Relaxed structures: Mg2AuAg

In Mg2AuAg, every Mg atom was replaced by Ca, Cd or In. Each began in the structure of Mg2AuAg, and the atoms and the lattice relaxed within its symmetry.

Mg2AuAg (Fm-3m), relaxed in vdW-DF2 (VASP):
{"group": "Fm-3m", "cell": {"a": 6.768}, "sites": [["Ag", "4a", 0, 0, 0], ["Au", "4b", 0, 0, 0.5], ["Mg", "8c", 0.25, 0.25, 0.25]]}

Mg2AuAg (Fm-3m), relaxed in LDA+SOC (VASP):
{"group": "Fm-3m", "cell": {"a": 6.442}, "sites": [["Ag", "4a", 0, 0, 0], ["Au", "4b", 0, 0, 0.5], ["Mg", "8c", 0.25, 0.25, 0.25]]}

Mg2AuAg (Fm-3m), relaxed in r2SCAN+SOC (our DFT code):
{"group": "Fm-3m", "cell": {"a": 6.548}, "sites": [["Ag", "4a", 0, 0, 0], ["Au", "4b", 0, 0, 0.5], ["Mg", "8c", 0.25, 0.25, 0.25]]}

Ca2AuAg (Fm-3m), relaxed in vdW-DF2 (VASP):
{"group": "Fm-3m", "cell": {"a": 7.492}, "sites": [["Ag", "4a", 0, 0, 0], ["Au", "4b", 0, 0, 0.5], ["Ca", "8c", 0.25, 0.25, 0.25]]}

Ca2AuAg (Fm-3m), relaxed in LDA+SOC (VASP):
{"group": "Fm-3m", "cell": {"a": 7.067}, "sites": [["Ag", "4a", 0, 0, 0], ["Au", "4b", 0, 0, 0.5], ["Ca", "8c", 0.25, 0.25, 0.25]]}

Cd2AuAg (Fm-3m), unstable to distortion according to a learned potential, relaxed in r2SCAN (our DFT code):
{"group": "Fm-3m", "cell": {"a": 6.689}, "sites": [["Ag", "4a", 0, 0, 0], ["Au", "4b", 0, 0, 0.5], ["Cd", "8c", 0.25, 0.25, 0.25]]}

Cd2AuAg (Fm-3m), unstable to distortion according to a learned potential, relaxed in LDA+SOC (VASP):
{"group": "Fm-3m", "cell": {"a": 6.553}, "sites": [["Ag", "4a", 0, 0, 0], ["Au", "4b", 0, 0, 0.5], ["Cd", "8c", 0.25, 0.25, 0.25]]}

Cd2AuAg (Fm-3m), unstable to distortion according to a learned potential, relaxed in r2SCAN+SOC (our DFT code):
{"group": "Fm-3m", "cell": {"a": 6.679}, "sites": [["Ag", "4a", 0, 0, 0], ["Au", "4b", 0, 0, 0.5], ["Cd", "8c", 0.25, 0.25, 0.25]]}

In2AuAg (Fm-3m), unstable to distortion according to a learned potential, relaxed in PBEsol (our DFT code):
{"group": "Fm-3m", "cell": {"a": 6.846}, "sites": [["Ag", "4a", 0, 0, 0], ["Au", "4b", 0, 0, 0.5], ["In", "8c", 0.25, 0.25, 0.25]]}

In2AuAg (Fm-3m), unstable to distortion according to a learned potential, relaxed in LDA+SOC (VASP):
{"group": "Fm-3m", "cell": {"a": 6.76}, "sites": [["Ag", "4a", 0, 0, 0], ["Au", "4b", 0, 0, 0.5], ["In", "8c", 0.25, 0.25, 0.25]]}

In2AuAg (Fm-3m), unstable to distortion according to a learned potential, relaxed in r2SCAN+SOC (our DFT code):
{"group": "Fm-3m", "cell": {"a": 6.898}, "sites": [["Ag", "4a", 0, 0, 0], ["Au", "4b", 0, 0, 0.5], ["In", "8c", 0.25, 0.25, 0.25]]}

In2AuAg (Fm-3m), held on the lattice of Mg2AuAg, relaxed in r2SCAN (our DFT code):
{"group": "Fm-3m", "cell": {"a": 6.559}, "sites": [["Ag", "4a", 0, 0, 0], ["Au", "4b", 0, 0, 0.5], ["In", "8c", 0.25, 0.25, 0.25]]}

In2AuAg (Fm-3m), held on the lattice of Mg2AuAg, relaxed in PBEsol (our DFT code):
{"group": "Fm-3m", "cell": {"a": 6.529}, "sites": [["Ag", "4a", 0, 0, 0], ["Au", "4b", 0, 0, 0.5], ["In", "8c", 0.25, 0.25, 0.25]]}

In2AuAg (Fm-3m), held on the lattice of Mg2AuAg, relaxed in LDA+SOC (VASP):
{"group": "Fm-3m", "cell": {"a": 6.442}, "sites": [["Ag", "4a", 0, 0, 0], ["Au", "4b", 0, 0, 0.5], ["In", "8c", 0.25, 0.25, 0.25]]}

In2AuAg (Fm-3m), held on the lattice of Mg2AuAg, relaxed in r2SCAN+SOC (our DFT code):
{"group": "Fm-3m", "cell": {"a": 6.548}, "sites": [["Ag", "4a", 0, 0, 0], ["Au", "4b", 0, 0, 0.5], ["In", "8c", 0.25, 0.25, 0.25]]}
